Computed properties of Y3In2BN6 (P4mm)

Y3In2BN6 was modelled from Sc3In2AlN6 (P4mm; itself made from ScN by substitution) by replacing Sc by Y, then replacing Al by B.

VASP relaxed the cell in PBE, with PBE PAW potentials (B, N, Y_sv, In_d), a 520 eV cutoff, Gaussian smearing of 0.1 eV. A copy was also relaxed with the machine-learned potential PET-OMAD-S and r2SCAN (VASP).

Computing times, on virtual CPUs of a shared server
Method | k-points | One run
PBE (VASP) | 9×9×2 | 6.8 min on 1 CPU
r2SCAN (VASP) | 9×9×2 | 3.4 min on 4 CPUs
PET-OMAD-S | n/a | under 1 s on 1 CPU
One run is the wall time to compute the 12-atom cell from scratch, at fixed geometry with those k-points, plus any analysis of its bands, orbitals and charges, which differs between methods.

A machine-learned potential finds that this structure, once disturbed, distorts and gains at least 363 meV per atom. The density of states is a broadened average over interpolated bands, and can be 20% or more from the value at the Fermi level itself. The orbitals' densities at the program's own Fermi level add up to more than the PBE density of states. Two such values in three are over 10% too low, and some by half.

Tetragonal, P4mm (No. 99), with a = 3.517 Å, c = 13.102 Å
N 1a (0, 0, 0.8269), 1b (1/2, 1/2, 0.6534), 1a (0, 0, 0.4494), 1b (1/2, 1/2, 0.3420), 1a (0, 0, 0.2201), 1b (1/2, 1/2, 0.0053)
B 1a (0, 0, 0.3332)
Y 1a (0, 0, 0.0053), 1a (0, 0, 0.6491), 1b (1/2, 1/2, 0.1948)
In 1b (1/2, 1/2, 0.8316), 1b (1/2, 1/2, 0.4888)

Method | Formation energy (eV/atom) | Volume per atom (Å³) | Density of states within 0.4 eV of E_F (states/eV per atom)
PBE | −0.477 | 13.50 | 0.17
PET-OMAD-S | −0.615 | 12.95 | n/a
r2SCAN | −0.700 | 13.28 | 0.12

It has no band gap in PBE, and the states at the Fermi level are mainly N p and Y d.

At 0 K, PET-OMAD-S finds it unstable, with imaginary vibration at the zone centre (down to 487i cm⁻¹).